Relaxed structures: Ga3B3N5As

Biaxial strain was applied to Ga3B3N5As in the (0001) plane. Positive strain is tensile. Indices refer to the conventional cell of the ordered crystal (P3m1). The atoms and the rest of the lattice relaxed, so that the only stress is the imposed one.

Ga3B3N5As (P3m1), -0.8% biaxial strain in the (0001) plane, relaxed in PBE+D3(BJ) (VASP):
{"group": "P3m1", "cell": {"a": 2.779, "c": 17.585}, "sites": [["As", "1a", 0, 0, 0.5866], ["B", "1a", 0, 0, 0.0224], ["B", "1a", 0, 0, 0.2599], ["B", "1c", "2/3", "1/3", 0.1409], ["Ga", "1a", 0, 0, 0.7259], ["Ga", "1c", "2/3", "1/3", 0.4023], ["Ga", "1c", "2/3", "1/3", 0.8854], ["N", "1a", 0, 0, 0.1708], ["N", "1a", 0, 0, 0.9364], ["N", "1c", "2/3", "1/3", 0.0526], ["N", "1c", "2/3", "1/3", 0.288], ["N", "1c", "2/3", "1/3", 0.7789]]}

Ga3B3N5As (P3m1), -1.6% biaxial strain in the (0001) plane, relaxed in PBE+D3(BJ) (VASP):
{"group": "P3m1", "cell": {"a": 2.756, "c": 17.594}, "sites": [["As", "1a", 0, 0, 0.5858], ["B", "1a", 0, 0, 0.0227], ["B", "1a", 0, 0, 0.2604], ["B", "1c", "2/3", "1/3", 0.1413], ["Ga", "1a", 0, 0, 0.7248], ["Ga", "1c", "2/3", "1/3", 0.4027], ["Ga", "1c", "2/3", "1/3", 0.8848], ["N", "1a", 0, 0, 0.1711], ["N", "1a", 0, 0, 0.9367], ["N", "1c", "2/3", "1/3", 0.0528], ["N", "1c", "2/3", "1/3", 0.2883], ["N", "1c", "2/3", "1/3", 0.7787]]}

Ga3B3N5As (P3m1), -2.4% biaxial strain in the (0001) plane, relaxed in PBE+D3(BJ) (VASP):
{"group": "P3m1", "cell": {"a": 2.734, "c": 17.603}, "sites": [["As", "1a", 0, 0, 0.5849], ["B", "1a", 0, 0, 0.023], ["B", "1a", 0, 0, 0.2608], ["B", "1c", "2/3", "1/3", 0.1417], ["Ga", "1a", 0, 0, 0.7236], ["Ga", "1c", "2/3", "1/3", 0.4032], ["Ga", "1c", "2/3", "1/3", 0.8843], ["N", "1a", 0, 0, 0.1714], ["N", "1a", 0, 0, 0.937], ["N", "1c", "2/3", "1/3", 0.053], ["N", "1c", "2/3", "1/3", 0.2887], ["N", "1c", "2/3", "1/3", 0.7785]]}

Ga3B3N5As (P3m1), -2.4% biaxial strain in the (0001) plane, other dimensions held, relaxed in PBE+D3(BJ) (VASP):
{"group": "P3m1", "cell": {"a": 2.734, "c": 17.575}, "sites": [["As", "1a", 0, 0, 0.5843], ["B", "1a", 0, 0, 0.0231], ["B", "1a", 0, 0, 0.2611], ["B", "1c", "2/3", "1/3", 0.1419], ["Ga", "1a", 0, 0, 0.7232], ["Ga", "1c", "2/3", "1/3", 0.4037], ["Ga", "1c", "2/3", "1/3", 0.8841], ["N", "1a", 0, 0, 0.1716], ["N", "1a", 0, 0, 0.9369], ["N", "1c", "2/3", "1/3", 0.0531], ["N", "1c", "2/3", "1/3", 0.289], ["N", "1c", "2/3", "1/3", 0.7782]]}
